Relaxed structures: AgSbS16F6

Hydrostatic pressure was applied to AgSbS16F6. The atoms and the lattice relaxed at each pressure.

AgSbS16F6 (C2/c), relaxed in r2SCAN+D3(BJ) (our DFT code):
{"group": "C2/c", "cell": {"a": 17.302, "b": 7.819, "c": 15.533, "beta": 102.16}, "sites": [["Ag", "4e", 0, 0.18, 0.75], ["F", "8f", 0.0083, 0.4433, 0.8829], ["F", "8f", 0.018, 0.266, 0.4792], ["F", "8f", 0.11, 0.4646, 0.0382], ["S", "8f", 0.0817, 0.016, 0.6428], ["S", "8f", 0.0965, 0.2081, 0.3297], ["S", "8f", 0.1267, 0.2035, 0.2096], ["S", "8f", 0.1362, 0.3632, 0.7546], ["S", "8f", 0.1456, 0.1484, 0.9409], ["S", "8f", 0.1672, 0.2026, 0.6619], ["S", "8f", 0.1837, 0.0953, 0.4233], ["S", "8f", 0.2052, 0.3162, 0.8772], ["Sb", "4b", 0, 0.5, 0]]}

AgSbS16F6 (C2/c), relaxed in rVV10 (our DFT code):
{"group": "C2/c", "cell": {"a": 17.399, "b": 7.823, "c": 15.532, "beta": 101.67}, "sites": [["Ag", "4e", 0, 0.1771, 0.75], ["F", "8f", 0.0086, 0.448, 0.8799], ["F", "8f", 0.0181, 0.2598, 0.4815], ["F", "8f", 0.1115, 0.4636, 0.0378], ["S", "8f", 0.0818, 0.012, 0.6409], ["S", "8f", 0.0971, 0.2133, 0.3317], ["S", "8f", 0.1262, 0.2117, 0.2091], ["S", "8f", 0.1379, 0.3636, 0.7533], ["S", "8f", 0.1485, 0.148, 0.9434], ["S", "8f", 0.1689, 0.1996, 0.6589], ["S", "8f", 0.1865, 0.0995, 0.4247], ["S", "8f", 0.208, 0.3176, 0.8771], ["Sb", "4b", 0, 0.5, 0]]}

AgSbS16F6 (C2/c), relaxed in r2SCAN+D3(BJ)-ATM (our DFT code):
{"group": "C2/c", "cell": {"a": 17.386, "b": 7.841, "c": 15.572, "beta": 102.11}, "sites": [["Ag", "4e", 0, 0.1809, 0.75], ["F", "8f", 0.0081, 0.4431, 0.8832], ["F", "8f", 0.0182, 0.2668, 0.4791], ["F", "8f", 0.1094, 0.4642, 0.0381], ["S", "8f", 0.0815, 0.017, 0.6432], ["S", "8f", 0.0965, 0.207, 0.3295], ["S", "8f", 0.1265, 0.202, 0.2096], ["S", "8f", 0.1358, 0.363, 0.7549], ["S", "8f", 0.1456, 0.1482, 0.9408], ["S", "8f", 0.1665, 0.2033, 0.6621], ["S", "8f", 0.1834, 0.0948, 0.4229], ["S", "8f", 0.2047, 0.3158, 0.877], ["Sb", "4b", 0, 0.5, 0]]}

AgSbS16F6 (C2/c), relaxed in HSE06+D3(BJ) (our DFT code):
{"group": "C2/c", "cell": {"a": 17.262, "b": 7.741, "c": 15.584, "beta": 102.35}, "sites": [["Ag", "4e", 0, 0.1769, 0.75], ["F", "8f", 0.0072, 0.4461, 0.8832], ["F", "8f", 0.0177, 0.2639, 0.4805], ["F", "8f", 0.1101, 0.4648, 0.037], ["S", "8f", 0.0832, 0.0132, 0.6442], ["S", "8f", 0.0969, 0.2095, 0.3292], ["S", "8f", 0.128, 0.2062, 0.2106], ["S", "8f", 0.1374, 0.3604, 0.7555], ["S", "8f", 0.1472, 0.1456, 0.9398], ["S", "8f", 0.1692, 0.1994, 0.6644], ["S", "8f", 0.185, 0.0991, 0.4216], ["S", "8f", 0.2071, 0.3128, 0.8767], ["Sb", "4b", 0, 0.5, 0]]}

AgSbS16F6 (C2/c), relaxed in LDA (CP2K):
{"group": "C2/c", "cell": {"a": 16.483, "b": 7.616, "c": 15.214, "beta": 102.31}, "sites": [["Ag", "4e", 0, 0.1606, 0.75], ["F", "8f", 0.0101, 0.4441, 0.8793], ["F", "8f", 0.0204, 0.2562, 0.4809], ["F", "8f", 0.1167, 0.46, 0.041], ["S", "8f", 0.0802, 0.0094, 0.6415], ["S", "8f", 0.0973, 0.2162, 0.3329], ["S", "8f", 0.1275, 0.2165, 0.2099], ["S", "8f", 0.1345, 0.3643, 0.7538], ["S", "8f", 0.1488, 0.1497, 0.9445], ["S", "8f", 0.1689, 0.2029, 0.6588], ["S", "8f", 0.1899, 0.099, 0.4269], ["S", "8f", 0.2092, 0.3241, 0.8786], ["Sb", "4b", 0, 0.5, 0]]}

AgSbS16F6 (C2/c), at 0.5 GPa, relaxed in r2SCAN+D3(BJ) (our DFT code):
{"group": "C2/c", "cell": {"a": 17.045, "b": 7.745, "c": 15.401, "beta": 102.29}, "sites": [["Ag", "4e", 0, 0.1771, 0.75], ["F", "8f", 0.0087, 0.4443, 0.882], ["F", "8f", 0.0177, 0.2633, 0.4799], ["F", "8f", 0.1118, 0.4658, 0.0388], ["S", "8f", 0.082, 0.0138, 0.6416], ["S", "8f", 0.0964, 0.2115, 0.33], ["S", "8f", 0.1272, 0.208, 0.2091], ["S", "8f", 0.1378, 0.3643, 0.7536], ["S", "8f", 0.1452, 0.1489, 0.941], ["S", "8f", 0.1695, 0.2004, 0.6612], ["S", "8f", 0.1848, 0.0965, 0.4244], ["S", "8f", 0.2067, 0.3181, 0.878], ["Sb", "4b", 0, 0.5, 0]]}

AgSbS16F6 (C2/c), at 0.5 GPa, relaxed in rVV10 (our DFT code):
{"group": "C2/c", "cell": {"a": 17.148, "b": 7.766, "c": 15.43, "beta": 101.88}, "sites": [["Ag", "4e", 0, 0.1736, 0.75], ["F", "8f", 0.0092, 0.4485, 0.8793], ["F", "8f", 0.018, 0.2578, 0.4821], ["F", "8f", 0.1133, 0.4645, 0.0388], ["S", "8f", 0.082, 0.0096, 0.6399], ["S", "8f", 0.0971, 0.2159, 0.332], ["S", "8f", 0.1268, 0.2157, 0.2089], ["S", "8f", 0.1388, 0.364, 0.7523], ["S", "8f", 0.1481, 0.1487, 0.9434], ["S", "8f", 0.1708, 0.1975, 0.6584], ["S", "8f", 0.1876, 0.0999, 0.4256], ["S", "8f", 0.2091, 0.3195, 0.8776], ["Sb", "4b", 0, 0.5, 0]]}

AgSbS16F6 (C2/c), at 0.5 GPa, relaxed in r2SCAN+D3(BJ)-ATM (our DFT code):
{"group": "C2/c", "cell": {"a": 17.098, "b": 7.765, "c": 15.444, "beta": 102.28}, "sites": [["Ag", "4e", 0, 0.1777, 0.75], ["F", "8f", 0.0087, 0.4441, 0.8823], ["F", "8f", 0.0179, 0.264, 0.4798], ["F", "8f", 0.1114, 0.4653, 0.0389], ["S", "8f", 0.082, 0.0143, 0.642], ["S", "8f", 0.0966, 0.2104, 0.3301], ["S", "8f", 0.1272, 0.2068, 0.2094], ["S", "8f", 0.1373, 0.3641, 0.7539], ["S", "8f", 0.1455, 0.1491, 0.941], ["S", "8f", 0.169, 0.201, 0.6615], ["S", "8f", 0.1848, 0.0958, 0.4241], ["S", "8f", 0.2064, 0.3181, 0.8777], ["Sb", "4b", 0, 0.5, 0]]}

AgSbS16F6 (C2/c), at 0.5 GPa, relaxed in HSE06+D3(BJ) (our DFT code):
{"group": "C2/c", "cell": {"a": 16.999, "b": 7.673, "c": 15.44, "beta": 102.49}, "sites": [["Ag", "4e", 0, 0.1741, 0.75], ["F", "8f", 0.0078, 0.4466, 0.8823], ["F", "8f", 0.0175, 0.2615, 0.4809], ["F", "8f", 0.1119, 0.4658, 0.0379], ["S", "8f", 0.0835, 0.0113, 0.6428], ["S", "8f", 0.0967, 0.2122, 0.3295], ["S", "8f", 0.1286, 0.2101, 0.2102], ["S", "8f", 0.1387, 0.3616, 0.7546], ["S", "8f", 0.1468, 0.1465, 0.9401], ["S", "8f", 0.1713, 0.1976, 0.6637], ["S", "8f", 0.186, 0.0996, 0.4229], ["S", "8f", 0.2084, 0.3149, 0.8775], ["Sb", "4b", 0, 0.5, 0]]}

AgSbS16F6 (C2/c), at 0.5 GPa, relaxed in LDA (CP2K):
{"group": "C2/c", "cell": {"a": 16.309, "b": 7.57, "c": 15.113, "beta": 102.4}, "sites": [["Ag", "4e", 0, 0.1597, 0.75], ["F", "8f", 0.0104, 0.4443, 0.8787], ["F", "8f", 0.0202, 0.2545, 0.4812], ["F", "8f", 0.118, 0.4607, 0.0416], ["S", "8f", 0.0804, 0.0081, 0.6406], ["S", "8f", 0.0971, 0.2182, 0.3331], ["S", "8f", 0.1278, 0.2195, 0.2095], ["S", "8f", 0.1356, 0.3653, 0.753], ["S", "8f", 0.1484, 0.1503, 0.9445], ["S", "8f", 0.1707, 0.2014, 0.6582], ["S", "8f", 0.1906, 0.0994, 0.4276], ["S", "8f", 0.2103, 0.3256, 0.8791], ["Sb", "4b", 0, 0.5, 0]]}

AgSbS16F6 (C2/c), at 1 GPa, relaxed in r2SCAN+D3(BJ) (our DFT code):
{"group": "C2/c", "cell": {"a": 16.83, "b": 7.693, "c": 15.3, "beta": 102.44}, "sites": [["Ag", "4e", 0, 0.1745, 0.75], ["F", "8f", 0.0093, 0.4449, 0.8814], ["F", "8f", 0.0178, 0.2614, 0.4805], ["F", "8f", 0.1133, 0.4662, 0.0397], ["S", "8f", 0.0823, 0.0121, 0.6406], ["S", "8f", 0.0964, 0.2135, 0.3303], ["S", "8f", 0.1277, 0.2111, 0.2089], ["S", "8f", 0.1387, 0.3652, 0.7528], ["S", "8f", 0.145, 0.1498, 0.9411], ["S", "8f", 0.1713, 0.199, 0.6607], ["S", "8f", 0.1858, 0.0967, 0.4253], ["S", "8f", 0.2078, 0.3201, 0.8785], ["Sb", "4b", 0, 0.5, 0]]}

AgSbS16F6 (C2/c), at 1 GPa, relaxed in rVV10 (our DFT code):
{"group": "C2/c", "cell": {"a": 16.951, "b": 7.723, "c": 15.339, "beta": 102.05}, "sites": [["Ag", "4e", 0, 0.1714, 0.75], ["F", "8f", 0.0097, 0.4488, 0.8788], ["F", "8f", 0.0179, 0.2563, 0.4824], ["F", "8f", 0.1147, 0.4653, 0.0396], ["S", "8f", 0.0822, 0.0084, 0.639], ["S", "8f", 0.097, 0.2177, 0.3322], ["S", "8f", 0.1272, 0.2181, 0.2086], ["S", "8f", 0.1395, 0.3649, 0.7516], ["S", "8f", 0.1474, 0.1494, 0.9432], ["S", "8f", 0.1723, 0.1964, 0.658], ["S", "8f", 0.1883, 0.0998, 0.4264], ["S", "8f", 0.2098, 0.3212, 0.8782], ["Sb", "4b", 0, 0.5, 0]]}

AgSbS16F6 (C2/c), at 1 GPa, relaxed in r2SCAN+D3(BJ)-ATM (our DFT code):
{"group": "C2/c", "cell": {"a": 16.88, "b": 7.711, "c": 15.334, "beta": 102.42}, "sites": [["Ag", "4e", 0, 0.1753, 0.75], ["F", "8f", 0.0093, 0.4449, 0.8816], ["F", "8f", 0.0179, 0.2621, 0.4804], ["F", "8f", 0.1129, 0.466, 0.0397], ["S", "8f", 0.0822, 0.0126, 0.641], ["S", "8f", 0.0966, 0.2126, 0.3304], ["S", "8f", 0.1276, 0.21, 0.2091], ["S", "8f", 0.1384, 0.365, 0.753], ["S", "8f", 0.1452, 0.1499, 0.941], ["S", "8f", 0.1708, 0.1993, 0.6609], ["S", "8f", 0.1858, 0.0961, 0.4251], ["S", "8f", 0.2076, 0.3199, 0.8782], ["Sb", "4b", 0, 0.5, 0]]}

AgSbS16F6 (C2/c), at 1 GPa, relaxed in HSE06+D3(BJ) (our DFT code):
{"group": "C2/c", "cell": {"a": 16.791, "b": 7.621, "c": 15.321, "beta": 102.61}, "sites": [["Ag", "4e", 0, 0.1719, 0.75], ["F", "8f", 0.0084, 0.447, 0.8816], ["F", "8f", 0.0176, 0.2597, 0.4814], ["F", "8f", 0.1133, 0.4663, 0.0388], ["S", "8f", 0.0836, 0.0098, 0.6417], ["S", "8f", 0.0967, 0.2142, 0.3299], ["S", "8f", 0.1289, 0.2131, 0.2098], ["S", "8f", 0.1396, 0.3628, 0.7536], ["S", "8f", 0.1465, 0.1475, 0.9402], ["S", "8f", 0.173, 0.1962, 0.663], ["S", "8f", 0.1869, 0.0997, 0.4238], ["S", "8f", 0.2095, 0.317, 0.878], ["Sb", "4b", 0, 0.5, 0]]}

AgSbS16F6 (C2/c), at 1 GPa, relaxed in LDA (CP2K):
{"group": "C2/c", "cell": {"a": 16.151, "b": 7.535, "c": 15.028, "beta": 102.53}, "sites": [["Ag", "4e", 0, 0.1588, 0.75], ["F", "8f", 0.0113, 0.4442, 0.8784], ["F", "8f", 0.0198, 0.2531, 0.4813], ["F", "8f", 0.1192, 0.4621, 0.0429], ["S", "8f", 0.0806, 0.0068, 0.6398], ["S", "8f", 0.0969, 0.2196, 0.3333], ["S", "8f", 0.1281, 0.2219, 0.2093], ["S", "8f", 0.1365, 0.3659, 0.7523], ["S", "8f", 0.148, 0.1512, 0.9443], ["S", "8f", 0.1722, 0.1998, 0.6578], ["S", "8f", 0.1912, 0.0994, 0.4283], ["S", "8f", 0.2114, 0.327, 0.8795], ["Sb", "4b", 0, 0.5, 0]]}

AgSbS16F6 (C2/c), at 1.5 GPa, relaxed in r2SCAN+D3(BJ) (our DFT code):
{"group": "C2/c", "cell": {"a": 16.659, "b": 7.651, "c": 15.199, "beta": 102.56}, "sites": [["Ag", "4e", 0, 0.1733, 0.75], ["F", "8f", 0.01, 0.4459, 0.8808], ["F", "8f", 0.0175, 0.2599, 0.4809], ["F", "8f", 0.1144, 0.4661, 0.0404], ["S", "8f", 0.0822, 0.0111, 0.6397], ["S", "8f", 0.0964, 0.2144, 0.3306], ["S", "8f", 0.1278, 0.213, 0.2086], ["S", "8f", 0.1396, 0.3662, 0.752], ["S", "8f", 0.1447, 0.1511, 0.9411], ["S", "8f", 0.1727, 0.1977, 0.6601], ["S", "8f", 0.1866, 0.0962, 0.426], ["S", "8f", 0.2087, 0.3221, 0.8789], ["Sb", "4b", 0, 0.5, 0]]}

AgSbS16F6 (C2/c), at 1.5 GPa, relaxed in rVV10 (our DFT code):
{"group": "C2/c", "cell": {"a": 16.789, "b": 7.689, "c": 15.252, "beta": 102.16}, "sites": [["Ag", "4e", 0, 0.1691, 0.75], ["F", "8f", 0.0101, 0.449, 0.8783], ["F", "8f", 0.0178, 0.2551, 0.4827], ["F", "8f", 0.1158, 0.4658, 0.0402], ["S", "8f", 0.0824, 0.0076, 0.6382], ["S", "8f", 0.0968, 0.219, 0.3322], ["S", "8f", 0.1276, 0.2199, 0.2082], ["S", "8f", 0.14, 0.3657, 0.751], ["S", "8f", 0.1468, 0.1501, 0.9432], ["S", "8f", 0.1736, 0.1957, 0.6576], ["S", "8f", 0.1888, 0.0997, 0.427], ["S", "8f", 0.2104, 0.3226, 0.8787], ["Sb", "4b", 0, 0.5, 0]]}

AgSbS16F6 (C2/c), at 1.5 GPa, relaxed in r2SCAN+D3(BJ)-ATM (our DFT code):
{"group": "C2/c", "cell": {"a": 16.719, "b": 7.668, "c": 15.243, "beta": 102.47}, "sites": [["Ag", "4e", 0, 0.174, 0.75], ["F", "8f", 0.0098, 0.4458, 0.881], ["F", "8f", 0.0178, 0.2604, 0.481], ["F", "8f", 0.114, 0.4666, 0.0404], ["S", "8f", 0.0822, 0.0117, 0.6401], ["S", "8f", 0.0967, 0.2139, 0.3307], ["S", "8f", 0.1278, 0.2123, 0.2087], ["S", "8f", 0.1393, 0.3658, 0.7522], ["S", "8f", 0.1448, 0.151, 0.9412], ["S", "8f", 0.1723, 0.1979, 0.6603], ["S", "8f", 0.1865, 0.0959, 0.4259], ["S", "8f", 0.2083, 0.3215, 0.8787], ["Sb", "4b", 0, 0.5, 0]]}

AgSbS16F6 (C2/c), at 1.5 GPa, relaxed in HSE06+D3(BJ) (our DFT code):
{"group": "C2/c", "cell": {"a": 16.627, "b": 7.58, "c": 15.216, "beta": 102.64}, "sites": [["Ag", "4e", 0, 0.1701, 0.75], ["F", "8f", 0.009, 0.4475, 0.8811], ["F", "8f", 0.0177, 0.258, 0.4817], ["F", "8f", 0.1144, 0.4664, 0.0397], ["S", "8f", 0.0836, 0.0084, 0.6406], ["S", "8f", 0.0968, 0.2153, 0.3303], ["S", "8f", 0.1294, 0.2152, 0.2096], ["S", "8f", 0.1404, 0.3636, 0.7529], ["S", "8f", 0.146, 0.1486, 0.9406], ["S", "8f", 0.1743, 0.1948, 0.6621], ["S", "8f", 0.1877, 0.0994, 0.4247], ["S", "8f", 0.2099, 0.3189, 0.8785], ["Sb", "4b", 0, 0.5, 0]]}

AgSbS16F6 (C2/c), at 1.5 GPa, relaxed in LDA (CP2K):
{"group": "C2/c", "cell": {"a": 16.036, "b": 7.498, "c": 14.958, "beta": 102.61}, "sites": [["Ag", "4e", 0, 0.1579, 0.75], ["F", "8f", 0.0117, 0.4448, 0.8779], ["F", "8f", 0.0196, 0.2516, 0.4818], ["F", "8f", 0.1201, 0.4629, 0.0434], ["S", "8f", 0.0805, 0.006, 0.639], ["S", "8f", 0.0967, 0.2203, 0.3331], ["S", "8f", 0.1283, 0.2239, 0.2088], ["S", "8f", 0.1373, 0.3664, 0.7517], ["S", "8f", 0.1475, 0.1516, 0.9441], ["S", "8f", 0.1733, 0.199, 0.6571], ["S", "8f", 0.1916, 0.0996, 0.4287], ["S", "8f", 0.212, 0.3282, 0.8799], ["Sb", "4b", 0, 0.5, 0]]}

AgSbS16F6 (C2/c), at 2 GPa, relaxed in r2SCAN+D3(BJ) (our DFT code):
{"group": "C2/c", "cell": {"a": 16.516, "b": 7.616, "c": 15.116, "beta": 102.61}, "sites": [["Ag", "4e", 0, 0.1713, 0.75], ["F", "8f", 0.0102, 0.446, 0.8802], ["F", "8f", 0.0179, 0.2587, 0.4814], ["F", "8f", 0.1155, 0.467, 0.041], ["S", "8f", 0.0824, 0.0101, 0.6389], ["S", "8f", 0.0963, 0.2164, 0.3308], ["S", "8f", 0.128, 0.2155, 0.2081], ["S", "8f", 0.1402, 0.3668, 0.7514], ["S", "8f", 0.1443, 0.1512, 0.941], ["S", "8f", 0.1739, 0.1967, 0.6597], ["S", "8f", 0.1872, 0.0968, 0.4265], ["S", "8f", 0.2094, 0.3231, 0.8793], ["Sb", "4b", 0, 0.5, 0]]}

AgSbS16F6 (C2/c), at 2 GPa, relaxed in rVV10 (our DFT code):
{"group": "C2/c", "cell": {"a": 16.648, "b": 7.659, "c": 15.17, "beta": 102.24}, "sites": [["Ag", "4e", 0, 0.1688, 0.75], ["F", "8f", 0.0106, 0.4495, 0.8778], ["F", "8f", 0.0179, 0.254, 0.4832], ["F", "8f", 0.1168, 0.4664, 0.0408], ["S", "8f", 0.0822, 0.0069, 0.6376], ["S", "8f", 0.0968, 0.22, 0.3325], ["S", "8f", 0.1275, 0.2216, 0.2079], ["S", "8f", 0.1407, 0.3666, 0.7503], ["S", "8f", 0.1464, 0.1509, 0.943], ["S", "8f", 0.1747, 0.1944, 0.6572], ["S", "8f", 0.1896, 0.0993, 0.4275], ["S", "8f", 0.211, 0.3242, 0.879], ["Sb", "4b", 0, 0.5, 0]]}

AgSbS16F6 (C2/c), at 2 GPa, relaxed in r2SCAN+D3(BJ)-ATM (our DFT code):
{"group": "C2/c", "cell": {"a": 16.559, "b": 7.631, "c": 15.142, "beta": 102.58}, "sites": [["Ag", "4e", 0, 0.1723, 0.75], ["F", "8f", 0.0102, 0.446, 0.8804], ["F", "8f", 0.0179, 0.2592, 0.4813], ["F", "8f", 0.1151, 0.4669, 0.0409], ["S", "8f", 0.0823, 0.0105, 0.6393], ["S", "8f", 0.0964, 0.2157, 0.3309], ["S", "8f", 0.1279, 0.2146, 0.2083], ["S", "8f", 0.14, 0.3667, 0.7516], ["S", "8f", 0.1445, 0.1513, 0.941], ["S", "8f", 0.1735, 0.197, 0.6599], ["S", "8f", 0.1872, 0.0963, 0.4264], ["S", "8f", 0.2092, 0.3229, 0.8791], ["Sb", "4b", 0, 0.5, 0]]}

AgSbS16F6 (C2/c), at 2 GPa, relaxed in HSE06+D3(BJ) (our DFT code):
{"group": "C2/c", "cell": {"a": 16.471, "b": 7.547, "c": 15.113, "beta": 102.75}, "sites": [["Ag", "4e", 0, 0.1688, 0.75], ["F", "8f", 0.0094, 0.4479, 0.8803], ["F", "8f", 0.0177, 0.2571, 0.4822], ["F", "8f", 0.1155, 0.4672, 0.0401], ["S", "8f", 0.0838, 0.0082, 0.6397], ["S", "8f", 0.0962, 0.2165, 0.3302], ["S", "8f", 0.1293, 0.2168, 0.209], ["S", "8f", 0.141, 0.3647, 0.7522], ["S", "8f", 0.1456, 0.1493, 0.9403], ["S", "8f", 0.1756, 0.1943, 0.6617], ["S", "8f", 0.188, 0.0993, 0.4253], ["S", "8f", 0.2109, 0.3203, 0.8789], ["Sb", "4b", 0, 0.5, 0]]}

AgSbS16F6 (C2/c), at 2 GPa, relaxed in LDA (CP2K):
{"group": "C2/c", "cell": {"a": 15.928, "b": 7.473, "c": 14.869, "beta": 102.58}, "sites": [["Ag", "4e", 0, 0.1577, 0.75], ["F", "8f", 0.0121, 0.4455, 0.8773], ["F", "8f", 0.02, 0.2506, 0.4826], ["F", "8f", 0.1209, 0.4627, 0.0437], ["S", "8f", 0.0808, 0.0054, 0.6384], ["S", "8f", 0.0966, 0.2218, 0.3336], ["S", "8f", 0.1283, 0.2255, 0.2085], ["S", "8f", 0.1379, 0.3674, 0.7512], ["S", "8f", 0.1473, 0.1522, 0.9442], ["S", "8f", 0.1745, 0.1978, 0.6569], ["S", "8f", 0.1922, 0.0995, 0.4292], ["S", "8f", 0.2126, 0.3295, 0.8802], ["Sb", "4b", 0, 0.5, 0]]}
